Relaxed structures: Au3Cu

Biaxial strain was applied to Au3Cu in the (001) plane. Positive strain is tensile. The atoms and the rest of the lattice relaxed, so that the only stress is the imposed one.

Au3Cu (Pm-3m), relaxed in PBEsol+D3(BJ) (GPAW):
{"group": "Pm-3m", "cell": {"a": 3.95}, "sites": [["Au", "3c", 0, 0.5, 0.5], ["Cu", "1a", 0, 0, 0]]}

Au3Cu (Pm-3m), +0.5% biaxial strain in the (001) plane, relaxed in PBE (VASP):
{"group": "P4/mmm", "cell": {"a": 4.065, "c": 4.016}, "sites": [["Au", "1c", 0.5, 0.5, 0], ["Au", "2e", 0, 0.5, 0.5], ["Cu", "1a", 0, 0, 0]]}

Au3Cu (Pm-3m), +0.5% biaxial strain in the (001) plane, relaxed in PBEsol+D3(BJ) (GPAW):
{"group": "P4/mmm", "cell": {"a": 3.97, "c": 3.918}, "sites": [["Au", "1c", 0.5, 0.5, 0], ["Au", "2e", 0, 0.5, 0.5], ["Cu", "1a", 0, 0, 0]]}

Au3Cu (Pm-3m), +1% biaxial strain in the (001) plane, relaxed in PBE (VASP):
{"group": "P4/mmm", "cell": {"a": 4.085, "c": 3.986}, "sites": [["Au", "1c", 0.5, 0.5, 0], ["Au", "2e", 0, 0.5, 0.5], ["Cu", "1a", 0, 0, 0]]}

Au3Cu (Pm-3m), +1% biaxial strain in the (001) plane, relaxed in PBEsol+D3(BJ) (GPAW):
{"group": "P4/mmm", "cell": {"a": 3.99, "c": 3.888}, "sites": [["Au", "1c", 0.5, 0.5, 0], ["Au", "2e", 0, 0.5, 0.5], ["Cu", "1a", 0, 0, 0]]}

Au3Cu (Pm-3m), +1.5% biaxial strain in the (001) plane, relaxed in PBE (VASP):
{"group": "P4/mmm", "cell": {"a": 4.106, "c": 3.955}, "sites": [["Au", "1c", 0.5, 0.5, 0], ["Au", "2e", 0, 0.5, 0.5], ["Cu", "1a", 0, 0, 0]]}

Au3Cu (Pm-3m), +1.5% biaxial strain in the (001) plane, relaxed in PBEsol+D3(BJ) (GPAW):
{"group": "P4/mmm", "cell": {"a": 4.009, "c": 3.858}, "sites": [["Au", "1c", 0.5, 0.5, 0], ["Au", "2e", 0, 0.5, 0.5], ["Cu", "1a", 0, 0, 0]]}

Au3Cu (Pm-3m), +1.5% biaxial strain in the (001) plane, relaxed in r2SCAN (VASP):
{"group": "P4/mmm", "cell": {"a": 4.072, "c": 3.923}, "sites": [["Au", "1c", 0.5, 0.5, 0], ["Au", "2e", 0, 0.5, 0.5], ["Cu", "1a", 0, 0, 0]]}

Au3Cu (Pm-3m), +1.5% biaxial strain in the (001) plane, other dimensions held, relaxed in PBE (VASP):
{"group": "P4/mmm", "cell": {"a": 4.106, "c": 4.045}, "sites": [["Au", "1c", 0.5, 0.5, 0], ["Au", "2e", 0, 0.5, 0.5], ["Cu", "1a", 0, 0, 0]]}

Au3Cu (Pm-3m), +1.5% biaxial strain in the (001) plane, other dimensions held, relaxed in PBEsol+D3(BJ) (GPAW):
{"group": "P4/mmm", "cell": {"a": 4.009, "c": 3.95}, "sites": [["Au", "1c", 0.5, 0.5, 0], ["Au", "2e", 0, 0.5, 0.5], ["Cu", "1a", 0, 0, 0]]}
